Relaxed structures: In

In pure In, a fraction x of the In atoms was replaced by Sn. Every composition used one cell of 4 atoms, and the atoms and the lattice relaxed.

In (I4/mmm), relaxed in revPBE (SIESTA) (doubtful: the k-mesh, or the interpolation on it, may be too coarse):
{"group": "I4/mmm", "cell": {"a": 3.554, "c": 4.571}, "sites": [["In", "2a", 0, 0, 0]]}

In3Sn (I4/mmm), relaxed in revPBE (SIESTA):
{"group": "I4/mmm", "cell": {"a": 4.901, "c": 9.681}, "sites": [["In", "2b", 0, 0, 0.5], ["In", "4d", 0, 0.5, 0.25], ["Sn", "2a", 0, 0, 0]]}

InSn (P4/mmm), relaxed in revPBE (SIESTA):
{"group": "P4/mmm", "cell": {"a": 3.346, "c": 5.214}, "sites": [["In", "1d", 0.5, 0.5, 0.5], ["Sn", "1a", 0, 0, 0]]}

InSn3 (I4/mmm), relaxed in revPBE (SIESTA):
{"group": "I4/mmm", "cell": {"a": 5.087, "c": 9.042}, "sites": [["In", "2b", 0, 0, 0.5], ["Sn", "2a", 0, 0, 0], ["Sn", "4d", 0, 0.5, 0.25]]}

Sn (I4/mmm), relaxed in PBE (our DFT code):
{"group": "I4/mmm", "cell": {"a": 3.555, "c": 4.389}, "sites": [["Sn", "2a", 0, 0, 0]]}

Sn (I4/mmm), relaxed in revPBE (SIESTA):
{"group": "I4/mmm", "cell": {"a": 3.63, "c": 4.43}, "sites": [["Sn", "2a", 0, 0, 0]]}
